Computed properties of Cd3BeS2Te2 (Pmm2)

This crystal was modelled from Cd3ZnS2Te2 (Pmm2; itself made from CdTe by substitution) by replacing Zn by Be.

How was it computed?
The geometry is from PBEsol (VASP, 450 eV cutoff) under symmetry constraints. Single-point runs followed with the hybrid HSE06 (VASP). Values from the machine-learned potential PET-MAD-S 1.6 follow a separate relaxation.

Computing times, on virtual CPUs of a shared Intel Xeon server
Method | k-points | One run
PBEsol (VASP) | 6×6×2 | 84 s on 1 CPU
r2SCAN (VASP) | 6×6×2 | 3.6 min on 2 CPUs
LMBJ (VASP) | 6×6×2 | 4 min on 1 CPU
PBE0 (VASP) | 3×3×1 | 2 min on 1 CPU
HSE06 (VASP) | 3×3×1 | 1.8 min on 1 CPU
PET-MAD-S 1.6 | n/a | under 1 s on 1 CPU
One run is the wall time to compute the 8-atom cell from scratch, at fixed geometry with those k-points, plus any analysis of its bands, orbitals and charges, which differs between methods.

Spin-orbit coupling is left out of the properties listed below, though the crystal holds Te. The formation energy's elemental references include the S8 molecule.

What does the calculation predict?
Property | Method and value
Band gap (eV) | PBEsol gives 0.59, HSE06 gives 1.57
Formation energy (eV/atom) | PBEsol gives −0.452, PET-MAD-S 1.6 gives −0.644
Volume per atom (Å³) | PBEsol gives 26.10, PET-MAD-S 1.6 gives 26.71
Bulk modulus (GPa) | PBEsol gives 55, PET-MAD-S 1.6 gives 52

In PBEsol the gap is direct; the valence edge is mainly Te p; the conduction edge is mainly Cd s and S s. PBE0 typically makes a semiconductor's gap 0.5 eV too wide. The hybrid PBE0 in the program VASP disagrees on the band gap, giving 2.25 eV.

What is known of its stability?
At 0 K, PBEsol finds no imaginary vibration at the zone centre, though r2SCAN in the program VASP finds a vibration that is very soft or unstable.

Where are the atoms?
Orthorhombic, Pmm2 (No. 25), with a = 4.122 Å, b = 4.204 Å, c = 12.050 Å
S 1b (0, 1/2, 0.1404), 1c (1/2, 0, 0.8994)
Be 1d (1/2, 1/2, 0.2206)
Cd 1a (0, 0, 0.0216), 1d (1/2, 1/2, 0.7814), 1a (0, 0, 0.4807)
Te 1b (0, 1/2, 0.6285), 1c (1/2, 0, 0.3273)